Computed properties of Rb2Al2BiAsH2 (Pm)

This crystal was modelled from RbInBiH (R3m) by replacing In by Al, then making a 1 + 1 superlattice of Bi and As (11-20) planes (on the ordered crystal's own axes).

The geometry is from HSE06 (VASP, 520 eV cutoff) under symmetry constraints. Values from r2SCAN (VASP) and the machine-learned potential PET-MAD-S 1.6+D3(BJ) follow a separate relaxation.

Computing times, on virtual CPUs of a shared Intel Xeon server
Method | k-points | One run
HSE06 (VASP) | 4×3×3 | 4.7 min on 8 CPUs
r2SCAN (VASP) | 6×4×4 | 5.5 min on 1 CPU
r2SCAN+D4 (VASP) | 6×4×4 | 7.3 min on 1 CPU
TASK (VASP) | 6×4×4 | 4.8 min on 1 CPU
DD-r2SCANH (VASP) | 3×2×2 | 1.9 min on 2 CPUs
PET-MAD-S 1.6+D3(BJ) | n/a | under 1 s on 1 CPU
One run is the wall time to compute the 8-atom cell from scratch, at fixed geometry with those k-points, plus any analysis of its bands, orbitals and charges, which differs between methods. One run of DD-r2SCANH (VASP) leaves out the run for its permittivity. Semilocal runs correct the energies, forces and stresses of HSE06 (VASP) for a coarse k-mesh, and a single run's time leaves them out.

Spin-orbit coupling is left out of the properties listed below, though the crystal holds Bi. The HSE06 k-mesh is coarse, which can put its gap about 0.05 eV off.

The crystal is monoclinic (Pm). Its primitive cell in POSCAR format:
Rb2Al2BiAsH2
1.0
0 0 4.2801
6.9995 0.1206 0
-2.6974 6.9453 0
H Rb Al As Bi
2 2 2 1 1
Direct
0 0.1848 0.381
0.5 0.1907 0.9156
0 0.987 0.9992
0.5 0.9826 0.487
0 0.4375 0.4592
0.5 0.4424 0.0004
0 0.5658 0.1877
0.5 0.5794 0.6933

Band gap (eV): HSE06 gives 1.53, r2SCAN gives 1.29
Formation energy (eV/atom): HSE06 gives −0.408, r2SCAN gives −0.446, PET-MAD-S 1.6+D3(BJ) gives −0.445
Volume per atom (Å³): HSE06 gives 26.18, r2SCAN gives 26.12, PET-MAD-S 1.6+D3(BJ) gives 25.49
Bulk modulus (GPa): PET-MAD-S 1.6+D3(BJ) gives 31

In HSE06 the gap is nearly direct in this ordered cell; the valence edge is mainly Bi p. TASK in the program VASP disagrees on the band gap, giving 2.20 eV. Local-orbital PBEsol in the program SIESTA disagrees on the band gap, giving 0.86 eV. RPA@r2SCAN in the program VASP has no result, as it didn't converge within the allowed steps.

At 0 K, PET-MAD-S 1.6+D3(BJ) finds no imaginary vibration in a supercell of 32 atoms.